GeTiS2Te2 (P-3m1)

This crystal was derived from ZrSnS2Te2 (P-3m1; itself made from ZrTiS4 by substitution) by replacing Zr by Ge, then replacing Sn by Ti.

Structure relaxed by r2SCAN+rVV10 in the program VASP. Also run on that structure: the hybrid HSE06 (VASP) and RPA@r2SCAN (VASP). Relaxed separately: rev-vdW-DF2 (VASP).

Computing times, on virtual CPUs of a shared Intel Xeon server
Method | k-points | One run
r2SCAN+rVV10 (VASP) | 11×11×3 | 5.3 min on 1 CPU
rev-vdW-DF2 (VASP) | 11×11×3 | 2.1 min on 1 CPU
r2SCAN (VASP) | 11×11×3 | 4.8 min on 1 CPU
HSE06 (VASP) | 12×12×4 | 58 min on 16 CPUs
RPA@r2SCAN (VASP) | n/a | 1.9 h on 16 CPUs
One run is the wall time to compute the 6-atom cell from scratch, at fixed geometry with those k-points, plus any analysis of its bands, orbitals and charges, which differs between methods. HSE06 (VASP) takes its exact exchange from every second k-point along each axis. The RPA's time for a cell covers about twenty starts of its program, on the primitive cell and several k-meshes, which count as one run.

The formation energy's elemental references include the S8 molecule. The RPA's numerical error is about 5 meV per atom in a crystal with a clear gap and 15 in one without, or at times three times that, so it doesn't resolve smaller differences. HSE06 tends to make a metal's bands too wide and its moments too large, so a GGA is often nearer to measurement. The density of states is a broadened average over interpolated bands, and can be 20% or more from the value at the Fermi level itself.

data_GeTiS2Te2
_symmetry_space_group_name_H-M 'P-3m1'
_symmetry_Int_Tables_number 164
_cell_length_a 3.565
_cell_length_b 3.565
_cell_length_c 12.661
_cell_angle_alpha 90
_cell_angle_beta 90
_cell_angle_gamma 120
loop_
_atom_site_label
_atom_site_fract_x
_atom_site_fract_y
_atom_site_fract_z
S1 0.6667 0.3333 0.3934
Ge1 0 0 0.5
Ti1 0 0 0
Te1 0.3333 0.6667 0.1426

Formation energy (eV/atom): r2SCAN+rVV10 gives −0.550, rev-vdW-DF2 gives −0.503, RPA@r2SCAN gives −0.527
Volume per atom (Å³): r2SCAN+rVV10 gives 23.22, rev-vdW-DF2 gives 22.82
Density of states at E_F (states/eV per atom): r2SCAN+rVV10 gives 0.29, HSE06 gives 0.22, rev-vdW-DF2 gives 0.36

It has no band gap in r2SCAN+rVV10, and the states at the Fermi level are mainly Ti d and Te p. It has none in HSE06 either.